Relaxed structures: LaAlO3

The amount of Pb in LaAlO3 was varied, by putting it in place of one Al atom in cells of 70, 40 and 20 atoms. In each cell the atoms and the lattice relaxed.

Pb substituting for Al in LaAlO3 (R-3c), 7.14% Pb, spin-polarized, relaxed in r2SCAN:
{"group": "R-3", "cell": {"a": 14.409, "c": 13.22}, "sites": [["Al", "3b", 0, 0, 0.5], ["Al", "18f", 0.0468, 0.8098, 0.6671], ["Al", "18f", 0.0488, 0.806, 0.1705], ["La", "6c", 0, 0, 0.2553], ["La", "18f", 0.0466, 0.8031, 0.9165], ["La", "18f", 0.0474, 0.8111, 0.4172], ["O", "18f", 0.0022, 0.128, 0.9094], ["O", "18f", 0.0092, 0.4921, 0.7524], ["O", "18f", 0.0116, 0.3813, 0.5799], ["O", "18f", 0.0301, 0.4223, 0.0818], ["O", "18f", 0.0378, 0.9149, 0.5832], ["O", "18f", 0.0659, 0.1951, 0.251], ["O", "18f", 0.0765, 0.2341, 0.7438], ["Pb", "3a", 0, 0, 0]]}

Pb substituting for Al in LaAlO3 (R-3c), 7.14% Pb, spin-polarized, relaxed in PBEsol:
{"group": "R-3", "cell": {"a": 14.375, "c": 13.145}, "sites": [["Al", "3b", 0, 0, 0.5], ["Al", "18f", 0.0467, 0.8099, 0.6675], ["Al", "18f", 0.0488, 0.806, 0.1704], ["La", "6c", 0, 0, 0.2554], ["La", "18f", 0.046, 0.8023, 0.917], ["La", "18f", 0.0474, 0.8115, 0.4172], ["O", "18f", 0.0053, 0.1309, 0.9109], ["O", "18f", 0.01, 0.4915, 0.7524], ["O", "18f", 0.0105, 0.379, 0.5794], ["O", "18f", 0.0308, 0.4244, 0.0812], ["O", "18f", 0.0391, 0.9158, 0.5833], ["O", "18f", 0.065, 0.1928, 0.2502], ["O", "18f", 0.0763, 0.2353, 0.7435], ["Pb", "3a", 0, 0, 0]]}

Pb substituting for Al in LaAlO3 (R-3c), 12.5% Pb, spin-polarized, relaxed in r2SCAN:
{"group": "R-3", "cell": {"a": 10.997, "c": 13.318}, "sites": [["Al", "3b", 0, 0, 0.5], ["Al", "9d", 0, 0.5, 0.5], ["Al", "9e", 0, 0.5, 0], ["La", "6c", 0, 0, 0.2514], ["La", "18f", 0.0127, 0.5094, 0.2508], ["O", "18f", 0.0082, 0.2793, 0.7373], ["O", "18f", 0.0118, 0.2278, 0.2414], ["O", "18f", 0.0485, 0.1863, 0.9088], ["O", "18f", 0.0727, 0.9071, 0.4175], ["Pb", "3a", 0, 0, 0]]}

Pb substituting for Al in LaAlO3 (R-3c), 12.5% Pb, spin-polarized, relaxed in PBEsol:
{"group": "R-3", "cell": {"a": 10.962, "c": 13.249}, "sites": [["Al", "3b", 0, 0, 0.5], ["Al", "9d", 0, 0.5, 0.5], ["Al", "9e", 0, 0.5, 0], ["La", "6c", 0, 0, 0.2509], ["La", "18f", 0.0137, 0.5106, 0.2511], ["O", "18f", 0.0094, 0.2809, 0.7364], ["O", "18f", 0.0122, 0.2266, 0.2406], ["O", "18f", 0.0455, 0.1861, 0.9089], ["O", "18f", 0.0727, 0.9069, 0.4174], ["Pb", "3a", 0, 0, 0]]}

Pb substituting for Al in LaAlO3 (R-3c), 25% Pb, spin-polarized, relaxed in r2SCAN:
{"group": "R-3", "cell": {"a": 5.52, "c": 28.26}, "sites": [["Al", "3b", 0, 0, 0.5], ["Al", "6c", 0, 0, 0.2445], ["La", "6c", 0, 0, 0.1276], ["La", "6c", 0, 0, 0.388], ["O", "18f", 0.0021, 0.5534, 0.1284], ["O", "18f", 0.015, 0.4353, 0.3866], ["Pb", "3a", 0, 0, 0]]}

Pb substituting for Al in LaAlO3 (R-3c), 25% Pb, spin-polarized, relaxed in PBEsol:
{"group": "R-3", "cell": {"a": 5.496, "c": 28.297}, "sites": [["Al", "3b", 0, 0, 0.5], ["Al", "6c", 0, 0, 0.2441], ["La", "6c", 0, 0, 0.1275], ["La", "6c", 0, 0, 0.3894], ["O", "18f", 0.0021, 0.5552, 0.1286], ["O", "18f", 0.0121, 0.4321, 0.3873], ["Pb", "3a", 0, 0, 0]]}
